Relaxed structures: BaCaAu2Si2

One point defect at a time was put into BaCaAu2Si2: Ca vacancy; N interstitial. The perfect cell has 24 atoms. Its lattice was held, and the atoms relaxed.

A neutral Ca vacancy in BaCaAu2Si2 (Pmm2), 24-atom cell, relaxed in PBEsol (Quantum ESPRESSO):
{"group": "Fmm2", "cell": {"a": 9.188, "b": 16.996, "c": 14.843}, "sites": [["Au", "8b", 0.25, 0.25, 0.1642], ["Au", "8d", 0.2379, 0, 0.6629], ["Au", "16e", 0.227, 0.1235, 0.4202], ["Ba", "8c", 0, 0.1179, 0.7691], ["Ba", "8c", 0, 0.1309, 0.2329], ["Ca", "4a", 0, 0, 0.5032], ["Ca", "8c", 0, 0.2478, 0.993], ["Si", "8b", 0.25, 0.25, 0.3379], ["Si", "8d", 0.1948, 0, 0.3339], ["Si", "16e", 0.2088, 0.127, 0.5827]]}

A neutral N interstitial in BaCaAu2Si2 (Pmm2), 24-atom cell, relaxed in PBEsol (Quantum ESPRESSO):
25
Lattice="7.4215 0 4.5941 7.4215 0 -4.5941 0 8.498 -4.5941" pbc="T T T"
Si 6.23 6.362 -6.889
Au 8.63 6.362 -6.892
Au 4.969 8.484 -6.893
N 6.33 2.113 -4.594
Ca 7.494 4.283 -4.594
Ba 3.686 6.335 -4.594
Ba 11.109 6.389 -4.594
Ca 0.072 8.441 -4.594
Ca 7.515 8.353 -4.594
Si 6.178 2.113 -2.837
Si 9.805 0.017 -2.358
Si 9.805 4.208 -2.36
Au 4.969 4.24 -2.299
Au 12.391 4.24 -2.295
Si 6.23 6.362 -2.299
Au 8.63 6.362 -2.297
Au 4.969 8.484 -2.295
Au 8.523 2.113 -2.226
Si 2.384 4.208 -2.234
Si 13.599 2.113 -1.757
Ba 3.809 2.112 0
Ba 10.961 2.113 0
Ca 7.514 4.371 0
Au 8.523 2.113 2.226
Si 9.805 0.017 2.358
